Relaxed structures: Sr3NbTi2O9

One point defect at a time was put into Sr3NbTi2O9: O vacancy (next to 2 Ti); Ti-on-Sr antisite (site 2 of 2). The perfect cell has 30 atoms. Its lattice was held, and the atoms relaxed.

Sr3NbTi2O9 (P-3m1), relaxed in GAM (VASP):
{"group": "P-3m1", "cell": {"a": 5.653, "c": 6.931}, "sites": [["Nb", "1b", 0, 0, 0.5], ["O", "3e", 0, 0.5, 0], ["O", "6i", 0.167, 0.3339, 0.3327], ["Sr", "1a", 0, 0, 0], ["Sr", "2d", "1/3", "2/3", 0.6713], ["Ti", "2d", "1/3", "2/3", 0.1595]]}

Sr3NbTi2O9 (P-3m1), relaxed in r2SCAN+D3(BJ)-ATM (our DFT code):
{"group": "P-3m1", "cell": {"a": 5.575, "c": 6.836}, "sites": [["Nb", "1b", 0, 0, 0.5], ["O", "3e", 0, 0.5, 0], ["O", "6i", 0.1678, 0.3355, 0.6682], ["Sr", "1a", 0, 0, 0], ["Sr", "2d", "1/3", "2/3", 0.3278], ["Ti", "2d", "1/3", "2/3", 0.8402]]}

A neutral O vacancy (next to 2 Ti) in Sr3NbTi2O9 (P-3m1), 30-atom cell, relaxed in r2SCAN (our DFT code):
{"group": "C2/m", "cell": {"a": 9.677, "b": 5.587, "c": 13.702, "beta": 90.0}, "sites": [["Nb", "4i", 0.0004, 0, 0.2494], ["O", "2d", 0, 0.5, 0.5], ["O", "4e", 0.25, 0.25, 0], ["O", "4f", 0.25, 0.25, 0.5], ["O", "4i", 0.1719, 0, 0.6716], ["O", "4i", 0.1817, 0, 0.1756], ["O", "8j", 0.0711, 0.2514, 0.8416], ["O", "8j", 0.0791, 0.2519, 0.3353], ["Sr", "2a", 0, 0, 0], ["Sr", "2c", 0, 0, 0.5], ["Sr", "4i", 0.1669, 0.5, 0.6604], ["Sr", "4i", 0.1676, 0.5, 0.1689], ["Ti", "4i", 0.165, 0.5, 0.4196], ["Ti", "4i", 0.1692, 0.5, 0.9179]]}

A neutral O vacancy (next to 2 Ti) in Sr3NbTi2O9 (P-3m1), 30-atom cell, relaxed in PBEsol (our DFT code):
{"group": "C2/m", "cell": {"a": 9.634, "b": 5.562, "c": 13.643, "beta": 90.0}, "sites": [["Nb", "4i", 0.0009, 0, 0.7509], ["O", "2d", 0, 0.5, 0.5], ["O", "4e", 0.25, 0.25, 0], ["O", "4f", 0.25, 0.25, 0.5], ["O", "4i", 0.1728, 0, 0.3271], ["O", "4i", 0.1847, 0, 0.8233], ["O", "8j", 0.0682, 0.2521, 0.1561], ["O", "8j", 0.0784, 0.2523, 0.6647], ["Sr", "2a", 0, 0, 0], ["Sr", "2c", 0, 0, 0.5], ["Sr", "4i", 0.1665, 0.5, 0.3419], ["Sr", "4i", 0.1684, 0.5, 0.8298], ["Ti", "4i", 0.165, 0.5, 0.5809], ["Ti", "4i", 0.1709, 0.5, 0.0838]]}

A neutral O vacancy (next to 2 Ti) in Sr3NbTi2O9 (P-3m1), 30-atom cell, relaxed in GAM (VASP):
{"group": "C2/m", "cell": {"a": 9.792, "b": 5.653, "c": 13.861, "beta": 90.0}, "sites": [["Nb", "4i", 0.0021, 0, 0.2504], ["O", "2d", 0, 0.5, 0.5], ["O", "4e", 0.25, 0.25, 0], ["O", "4f", 0.25, 0.25, 0.5], ["O", "4i", 0.1728, 0, 0.3272], ["O", "4i", 0.1785, 0, 0.8259], ["O", "8j", 0.0726, 0.2517, 0.1589], ["O", "8j", 0.0774, 0.25, 0.6652], ["Sr", "2a", 0, 0, 0], ["Sr", "2c", 0, 0, 0.5], ["Sr", "4i", 0.1643, 0.5, 0.8333], ["Sr", "4i", 0.1685, 0.5, 0.3401], ["Ti", "4i", 0.1641, 0.5, 0.5804], ["Ti", "4i", 0.1733, 0.5, 0.0849]]}

A neutral O vacancy (next to 2 Ti) in Sr3NbTi2O9 (P-3m1), 30-atom cell, relaxed in r2SCAN+D3(BJ)-ATM (our DFT code):
{"group": "C2/m", "cell": {"a": 9.656, "b": 5.575, "c": 13.672, "beta": 90.0}, "sites": [["Nb", "4i", 0.0009, 0, 0.7507], ["O", "2d", 0, 0.5, 0.5], ["O", "4e", 0.25, 0.25, 0], ["O", "4f", 0.25, 0.25, 0.5], ["O", "4i", 0.1718, 0, 0.3283], ["O", "4i", 0.1825, 0, 0.8242], ["O", "8j", 0.0706, 0.2514, 0.1581], ["O", "8j", 0.0792, 0.2521, 0.6647], ["Sr", "2a", 0, 0, 0], ["Sr", "2c", 0, 0, 0.5], ["Sr", "4i", 0.1666, 0.5, 0.3395], ["Sr", "4i", 0.1681, 0.5, 0.8313], ["Ti", "4i", 0.1652, 0.5, 0.5804], ["Ti", "4i", 0.1685, 0.5, 0.0819]]}

A neutral Ti-on-Sr antisite (site 2 of 2) in Sr3NbTi2O9 (P-3m1), 30-atom cell, relaxed in r2SCAN (our DFT code):
30
Lattice="5.5873 0 0 -2.7936 4.8387 0 0 0 13.7025" pbc="T T T"
O -1.388 2.424 0.089
O 1.388 2.424 0.089
O 0 4.829 0.089
Ti 0 3.226 1.216
Ti 2.794 1.613 1.314
O 1.392 0.804 2.299
O 4.195 0.804 2.299
O 2.794 3.231 2.299
Nb 0 0 3.486
Sr 2.794 1.613 4.62
O 0 1.592 4.664
O -1.415 4.043 4.664
O 1.415 4.043 4.664
Ti 0 3.226 5.714
Sr 0 0 6.836
O 2.794 0.001 6.897
O 1.397 2.419 6.897
O 4.19 2.419 6.897
Ti 2.794 1.613 7.929
Sr 0 3.226 9.034
O 1.411 0.815 9.171
O 4.176 0.815 9.171
O 2.794 3.21 9.171
Nb 0 0 10.273
Sr 2.794 1.613 11.406
O 0 1.599 11.47
O -1.409 4.039 11.47
O 1.409 4.039 11.47
Ti 0 3.226 12.544
Sr 0 0 13.694

A neutral Ti-on-Sr antisite (site 2 of 2) in Sr3NbTi2O9 (P-3m1), 30-atom cell, relaxed in PBEsol (our DFT code):
30
Lattice="5.5623 0 0 -2.7811 4.8171 0 0 0 13.6428" pbc="T T T"
O -1.375 2.417 0.088
O 1.375 2.417 0.088
O 0 4.799 0.088
Ti 0 3.211 1.234
Ti 2.781 1.606 1.302
O 1.385 0.8 2.289
O 4.177 0.8 2.289
O 2.781 3.217 2.289
Nb 0 0 3.471
O 0 1.587 4.646
Sr 2.781 1.606 4.606
O -1.407 4.024 4.646
O 1.407 4.024 4.646
Ti 0 3.211 5.696
Sr 0 0 6.803
O -1.389 2.409 6.866
O 1.389 2.409 6.866
O 0 4.815 6.866
Ti 2.781 1.606 7.902
Sr 0 3.211 8.987
O 1.408 0.813 9.128
O 4.154 0.813 9.128
O 2.781 3.191 9.128
Nb 0 0 10.232
Sr 2.781 1.606 11.339
O 0 1.596 11.418
O -1.399 4.019 11.418
O 1.399 4.019 11.418
Ti 0 3.211 12.483
Sr 0 0 13.638

A neutral Ti-on-Sr antisite (site 2 of 2) in Sr3NbTi2O9 (P-3m1), 30-atom cell, relaxed in GAM (VASP):
30
Lattice="5.6531 0 0 -2.8266 4.8958 0 0 0 13.8614" pbc="T T T"
O -1.398 2.457 0.103
O 1.398 2.457 0.103
O 0 4.878 0.103
Ti 0 3.264 1.174
Ti 2.827 1.632 1.381
O 1.41 0.814 2.349
O 4.243 0.814 2.349
O 2.827 3.267 2.349
Nb 0 0 3.532
O 0 1.607 4.721
Sr 2.827 1.632 4.666
O -1.435 4.092 4.721
O 1.435 4.092 4.721
Ti 0 3.264 5.749
Sr 0 0 6.907
O 2.827 0.007 6.985
O 1.419 2.444 6.985
O 4.234 2.444 6.985
Ti 2.827 1.632 7.996
Sr 0 3.264 9.116
O 1.418 0.819 9.292
O 4.235 0.819 9.292
O 2.827 3.258 9.292
Nb 0 0 10.375
Sr 2.827 1.632 11.523
O 0 1.612 11.604
O -1.431 4.09 11.604
O 1.431 4.09 11.604
Ti 0 3.264 12.647
Sr 0 0 13.831

A neutral Ti-on-Sr antisite (site 2 of 2) in Sr3NbTi2O9 (P-3m1), 30-atom cell, relaxed in r2SCAN+D3(BJ)-ATM (our DFT code):
30
Lattice="5.5749 0 0 -2.7875 4.828 0 0 0 13.672" pbc="T T T"
O -1.386 2.418 0.087
O 1.386 2.418 0.087
O 0 4.819 0.087
Ti 0 3.219 1.224
Ti 2.787 1.609 1.305
O 1.389 0.802 2.291
O 4.186 0.802 2.291
O 2.787 3.224 2.291
Nb 0 0 3.477
Sr 2.787 1.609 4.608
O 0 1.59 4.652
O -1.411 4.033 4.652
O 1.411 4.033 4.652
Ti 0 3.219 5.703
Sr 0 0 6.822
O 2.787 0 6.881
O -1.394 2.414 6.881
O 1.394 2.414 6.881
Ti 2.787 1.609 7.913
Sr 0 3.219 9.019
O 1.409 0.813 9.149
O 4.166 0.813 9.149
O 2.787 3.202 9.149
Nb 0 0 10.251
O 0 1.597 11.445
Sr 2.787 1.609 11.385
O -1.405 4.03 11.445
O 1.405 4.03 11.445
Ti 0 3.219 12.52
Sr 0 0 13.665
